Relaxed structures: CdHgS2

In CdHgS2, every Cd atom was replaced by Zn or Pb. Each began in the structure of CdHgS2, and the atoms and the lattice relaxed within its symmetry.

CdHgS2 (R-3m), unstable to distortion according to a learned potential, relaxed in LDA (GPAW):
{"group": "R-3m", "cell": {"a": 3.803, "c": 18.617}, "sites": [["Cd", "3b", 0, 0, 0.5], ["Hg", "3a", 0, 0, 0], ["S", "6c", 0, 0, 0.2478]]}

PbHgS2 (R-3m), unstable to distortion according to a learned potential, relaxed in LDA (GPAW):
{"group": "R-3m", "cell": {"a": 4.003, "c": 19.165}, "sites": [["Hg", "3a", 0, 0, 0], ["Pb", "3b", 0, 0, 0.5], ["S", "6c", 0, 0, 0.2571]]}

PbHgS2 (R-3m), held on the lattice of CdHgS2, relaxed in LDA (GPAW):
{"group": "R-3m", "cell": {"a": 3.803, "c": 18.617}, "sites": [["Hg", "3a", 0, 0, 0], ["Pb", "3b", 0, 0, 0.5], ["S", "6c", 0, 0, 0.2566]]}
